Crystal record: Ta4AuIn3 (P4/mmm)

This crystal was modelled from Zr4AuIn3 (P4/mmm) by replacing Zr by Ta.

Our DFT code relaxed the cell in r2SCAN, with our DFT code's soft PAW datasets, plane waves to 500 eV, Gaussian smearing of 0.1 eV. A copy was also relaxed with the hybrid HSE06 (our DFT code), PBEsol (our DFT code) and the machine-learned potential SevenNet-l3i5.

Computing times, on virtual CPUs of a shared AMD EPYC server
Method | k-points | One run
r2SCAN (our DFT code) | 12×12×2 | 65 s on 1 CPU
PBEsol (our DFT code) | 12×12×2 | 40 s on 1 CPU
HSE06 (our DFT code) | 10×10×2 | 68 s on 4 CPUs
SevenNet-l3i5 | n/a | under 1 s on 1 CPU
One run is the wall time to compute the 8-atom cell from scratch, at fixed geometry with those k-points, plus any analysis of its bands, orbitals and charges, which differs between methods.

HSE06 tends to make a metal's bands too wide and its moments too large, so a GGA is often nearer to measurement. The density of states is a broadened average over interpolated bands, and can be 20% or more from the value at the Fermi level itself.

Tetragonal, P4/mmm (No. 123), with a = 2.926 Å, c = 17.581 Å
Ta 2g (0, 0, 0.1159), 2g (0, 0, 0.3715)
In 1d (1/2, 1/2, 1/2), 2h (1/2, 1/2, 0.2431)
Au 1c (1/2, 1/2, 0)

Property | r2SCAN | HSE06 | PBEsol | SevenNet-l3i5
Formation energy (eV/atom) | 0.103 | 0.088 | 0.117 | 0.103
Volume per atom (Å³) | 18.82 | 18.78 | 18.44 | 18.78
Bulk modulus (GPa) | n/a | n/a | 162 | 158
Density of states at E_F (states/eV per atom) | 0.51 | 0.42 | 0.54 | n/a
Shear modulus (GPa) | n/a | n/a | 55 | 25
Debye temperature from elasticity (K) | n/a | n/a | 250 | 169
Highest phonon at Γ (cm⁻¹) | n/a | n/a | 181 | 161

It has no band gap in r2SCAN, and the states at the Fermi level are mainly Ta d. It has none in HSE06 either. VdW-DF2 in the program VASP disagrees on the formation energy, giving 0.339 eV/atom.

At 0 K, PBEsol finds an imaginary vibration in a supercell of 256 atoms, which may only come from too few k-points, though PBEsol in the program GPAW finds no imaginary vibration at the zone centre. In r2SCAN it is unstable against its elements.